Orthorhombic Cr2InB2 from first principles

This crystal was derived from Fe2AlB2 (Cmmm) by replacing Al by In, then replacing Fe by Cr.

Our DFT code relaxed the cell in r2SCAN, with our DFT code's soft PAW datasets, plane waves to 500 eV, Gaussian smearing of 0.1 eV. A copy was also relaxed with the hybrid HSE06 (our DFT code), PBEsol (our DFT code) and the machine-learned potential PET-OMat-S.

Computing times, on virtual CPUs of a shared AMD EPYC server
Method | k-points | One run
r2SCAN (our DFT code) | 11×10×3 | 58 s on 1 CPU
PBEsol (our DFT code) | 11×10×3 | 40 s on 1 CPU
mTASK (VASP) | 11×10×3 | not given
LAK (VASP) | 11×10×3 | not given
HSE06 (our DFT code) | 10×10×3 | 71 s on 4 CPUs
PET-OMat-S | n/a | under 1 s on 1 CPU
One run is the wall time to compute the 10-atom cell from scratch, at fixed geometry with those k-points, plus any analysis of its bands, orbitals and charges, which differs between methods.

The properties listed below are for a state with no moment on Cr. HSE06 tends to make a metal's bands too wide and its moments too large, so a GGA is often nearer to measurement. The density of states is a broadened average over interpolated bands, and can be 20% or more from the value at the Fermi level itself.

Property | Method and value
Formation energy (eV/atom) | r2SCAN gives −0.060, HSE06 gives 0.279, PBEsol gives −0.205, PET-OMat-S gives −0.151
Volume per atom (Å³) | r2SCAN gives 10.70, HSE06 gives 10.51, PBEsol gives 10.57, PET-OMat-S gives 10.92
Bulk modulus (GPa) | HSE06 gives 209, PBEsol gives 197, PET-OMat-S gives 163
Density of states within 0.4 eV of E_F (states/eV per atom) | r2SCAN gives 0.71, HSE06 gives 0.50, PBEsol gives 0.72
Shear modulus (GPa) | HSE06 gives 90, PBEsol gives 97, PET-OMat-S gives 84
Debye temperature from elasticity (K) | HSE06 gives 523, PBEsol gives 543, PET-OMat-S gives 506

It has no band gap in r2SCAN, and the states at the Fermi level are mainly Cr d. It has none in HSE06 either.

At 0 K, r2SCAN finds no imaginary vibration at the zone centre.

The crystal is orthorhombic (Cmmm). Its 10-atom cell in POSCAR format:
Cr2InB2
1.0
0 0 -2.9392
-2.9232 0 0
0 12.4545 0
B In Cr
4 2 4
Direct
0.5 0 0.2884
0.5 0.5 0.2116
0.5 0.5 0.7884
0.5 0 0.7116
0.5 0.5 0
0.5 0 0.5
0 0 0.1616
0 0.5 0.3384
0 0.5 0.6616
0 0 0.8384